Relaxed structures: AuAg5Te8

One point defect at a time was put into AuAg5Te8: Au-on-Ag antisite (next to 4 Te); C interstitial. The perfect cell has 28 atoms. Its lattice was held, and the atoms relaxed.

AuAg5Te8 (I-4), relaxed in PBEsol (our DFT code):
{"group": "I-4", "cell": {"a": 9.171, "c": 9.321}, "sites": [["Ag", "2a", 0, 0, 0], ["Ag", "8g", 0.0196, 0.6548, 0.434], ["Au", "2d", 0, 0.5, 0.75], ["Te", "8g", 0.0969, 0.7636, 0.1647], ["Te", "8g", 0.097, 0.7675, 0.6898]]}

AuAg5Te8 (I-4), relaxed in LDA (SIESTA):
{"group": "I-4", "cell": {"a": 9.116, "c": 9.058}, "sites": [["Ag", "2a", 0, 0, 0], ["Ag", "8g", 0.0314, 0.6482, 0.4373], ["Au", "2d", 0, 0.5, 0.75], ["Te", "8g", 0.0851, 0.7808, 0.6984], ["Te", "8g", 0.1036, 0.7601, 0.1619]]}

A neutral Au-on-Ag antisite (next to 4 Te) in AuAg5Te8 (I-4), 28-atom cell, relaxed in PBEsol (our DFT code):
{"group": "P-4", "cell": {"a": 9.171, "c": 9.321}, "sites": [["Ag", "1d", 0.5, 0.5, 0.5], ["Ag", "4h", 0.0202, 0.6537, 0.4293], ["Ag", "4h", 0.1551, 0.4844, 0.063], ["Au", "1a", 0, 0, 0], ["Au", "2g", 0, 0.5, 0.7433], ["Te", "4h", 0.0961, 0.7674, 0.16], ["Te", "4h", 0.0992, 0.7671, 0.684], ["Te", "4h", 0.2642, 0.4057, 0.3324], ["Te", "4h", 0.266, 0.4021, 0.8081]]}

A neutral Au-on-Ag antisite (next to 4 Te) in AuAg5Te8 (I-4), 28-atom cell, relaxed in r2SCAN (VASP):
{"group": "P-4", "cell": {"a": 9.456, "c": 9.45}, "sites": [["Ag", "1d", 0.5, 0.5, 0.5], ["Ag", "4h", 0.0177, 0.6551, 0.4207], ["Ag", "4h", 0.1572, 0.4889, 0.0721], ["Au", "1a", 0, 0, 0], ["Au", "2g", 0, 0.5, 0.7451], ["Te", "4h", 0.1006, 0.7708, 0.1561], ["Te", "4h", 0.1054, 0.7537, 0.6774], ["Te", "4h", 0.2528, 0.3954, 0.816], ["Te", "4h", 0.2647, 0.401, 0.3374]]}

A neutral Au-on-Ag antisite (next to 4 Te) in AuAg5Te8 (I-4), 28-atom cell, relaxed in LDA (SIESTA):
{"group": "P-4", "cell": {"a": 9.116, "c": 9.058}, "sites": [["Ag", "1d", 0.5, 0.5, 0.5], ["Ag", "4h", 0.032, 0.6479, 0.4343], ["Ag", "4h", 0.148, 0.4691, 0.0614], ["Au", "1a", 0, 0, 0], ["Au", "2g", 0, 0.5, 0.7459], ["Te", "4h", 0.0855, 0.7809, 0.6949], ["Te", "4h", 0.1038, 0.761, 0.1584], ["Te", "4h", 0.2604, 0.3972, 0.3366], ["Te", "4h", 0.2805, 0.4155, 0.8005]]}

A neutral C interstitial in AuAg5Te8 (I-4), 28-atom cell, relaxed in PBEsol (our DFT code):
{"group": "P-4", "cell": {"a": 9.171, "c": 9.321}, "sites": [["Ag", "1a", 0, 0, 0], ["Ag", "1d", 0.5, 0.5, 0.5], ["Ag", "4h", 0.065, 0.6314, 0.4249], ["Ag", "4h", 0.1592, 0.4751, 0.0971], ["Au", "2g", 0, 0.5, 0.8225], ["C", "1b", 0, 0, 0.5], ["Te", "4h", 0.0702, 0.8203, 0.6483], ["Te", "4h", 0.1274, 0.7822, 0.1731], ["Te", "4h", 0.2476, 0.3916, 0.3665], ["Te", "4h", 0.2749, 0.432, 0.8278]]}

A neutral C interstitial in AuAg5Te8 (I-4), 28-atom cell, relaxed in LDA (SIESTA):
{"group": "P-4", "cell": {"a": 9.116, "c": 9.058}, "sites": [["Ag", "1a", 0, 0, 0], ["Ag", "1d", 0.5, 0.5, 0.5], ["Ag", "4h", 0.0747, 0.626, 0.4344], ["Ag", "4h", 0.1455, 0.4554, 0.0763], ["Au", "2g", 0, 0.5, 0.7603], ["C", "1b", 0, 0, 0.5], ["Te", "4h", 0.06, 0.8175, 0.6601], ["Te", "4h", 0.1223, 0.7611, 0.1606], ["Te", "4h", 0.2496, 0.3828, 0.3561], ["Te", "4h", 0.283, 0.4382, 0.8098]]}
